Relaxed structures: YPtPdIn

One point defect at a time was put into YPtPdIn: Y-on-In antisite (next to 6 Pd); Pt vacancy. The perfect cell has 32 atoms. Its lattice was held, and the atoms relaxed.

YPtPdIn (P-3m1), relaxed in r2SCAN:
{"group": "P-3m1", "cell": {"a": 4.555, "c": 9.006}, "sites": [["In", "1a", 0, 0, 0], ["In", "1b", 0, 0, 0.5], ["Pd", "2d", "1/3", "2/3", 0.4162], ["Pt", "2d", "1/3", "2/3", 0.0942], ["Y", "2d", "1/3", "2/3", 0.7552]]}

YPtPdIn (P-3m1), relaxed in PBEsol:
{"group": "P-3m1", "cell": {"a": 4.533, "c": 8.867}, "sites": [["In", "1a", 0, 0, 0], ["In", "1b", 0, 0, 0.5], ["Pd", "2d", "1/3", "2/3", 0.5842], ["Pt", "2d", "1/3", "2/3", 0.9069], ["Y", "2d", "1/3", "2/3", 0.2458]]}

A neutral Y-on-In antisite (next to 6 Pd) in YPtPdIn (P-3m1), 32-atom cell, relaxed in r2SCAN:
{"group": "P-3m1", "cell": {"a": 9.109, "c": 9.006}, "sites": [["In", "1a", 0, 0, 0], ["In", "3e", 0, 0.5, 0], ["In", "3f", 0, 0.5, 0.5], ["Pd", "2d", "1/3", "2/3", 0.5862], ["Pd", "6i", 0.1681, 0.3363, 0.4144], ["Pt", "2d", "1/3", "2/3", 0.9101], ["Pt", "6i", 0.1663, 0.3327, 0.0966], ["Y", "1b", 0, 0, 0.5], ["Y", "2d", "1/3", "2/3", 0.2438], ["Y", "6i", 0.1701, 0.3402, 0.7592]]}

A neutral Y-on-In antisite (next to 6 Pd) in YPtPdIn (P-3m1), 32-atom cell, relaxed in PBEsol:
{"group": "P-3m1", "cell": {"a": 9.067, "c": 8.867}, "sites": [["In", "1a", 0, 0, 0], ["In", "3e", 0, 0.5, 0], ["In", "3f", 0, 0.5, 0.5], ["Pd", "2d", "1/3", "2/3", 0.4134], ["Pd", "6i", 0.1678, 0.3357, 0.5855], ["Pt", "2d", "1/3", "2/3", 0.0892], ["Pt", "6i", 0.1664, 0.3327, 0.9045], ["Y", "1b", 0, 0, 0.5], ["Y", "2d", "1/3", "2/3", 0.7547], ["Y", "6i", 0.1699, 0.3399, 0.242]]}

A neutral Pt vacancy in YPtPdIn (P-3m1), 32-atom cell, relaxed in r2SCAN:
{"group": "P3m1", "cell": {"a": 9.109, "c": 9.006}, "sites": [["In", "1c", "2/3", "1/3", 0.5095], ["In", "1c", "2/3", "1/3", 0.998], ["In", "3d", 0.1667, 0.3335, 0.4947], ["In", "3d", 0.1695, 0.3391, 0.9999], ["Pd", "1a", 0, 0, 0.583], ["Pd", "1b", "1/3", "2/3", 0.4166], ["Pd", "3d", 0.0011, 0.5006, 0.583], ["Pd", "3d", 0.3353, 0.1676, 0.4165], ["Pt", "1a", 0, 0, 0.9072], ["Pt", "3d", 0.0007, 0.5003, 0.9089], ["Pt", "3d", 0.3324, 0.1662, 0.0931], ["Y", "1a", 0, 0, 0.2431], ["Y", "1b", "1/3", "2/3", 0.7584], ["Y", "3d", 0.3301, 0.1651, 0.7544], ["Y", "3d", 0.5033, 0.0065, 0.2465]]}

A neutral Pt vacancy in YPtPdIn (P-3m1), 32-atom cell, relaxed in PBEsol:
{"group": "P3m1", "cell": {"a": 9.067, "c": 8.867}, "sites": [["In", "1c", "2/3", "1/3", 0.0026], ["In", "1c", "2/3", "1/3", 0.4892], ["In", "3d", 0.1666, 0.3333, 0.5055], ["In", "3d", 0.1705, 0.341, 0.9988], ["Pd", "1a", 0, 0, 0.4163], ["Pd", "1b", "1/3", "2/3", 0.5833], ["Pd", "3d", 0.0015, 0.5008, 0.417], ["Pd", "3d", 0.3356, 0.1678, 0.584], ["Pt", "1a", 0, 0, 0.0909], ["Pt", "3d", 0.3321, 0.1661, 0.9081], ["Pt", "3d", 0.5002, 0.0004, 0.0914], ["Y", "1a", 0, 0, 0.7558], ["Y", "1b", "1/3", "2/3", 0.2421], ["Y", "3d", 0.3295, 0.1648, 0.2464], ["Y", "3d", 0.5032, 0.0064, 0.7529]]}
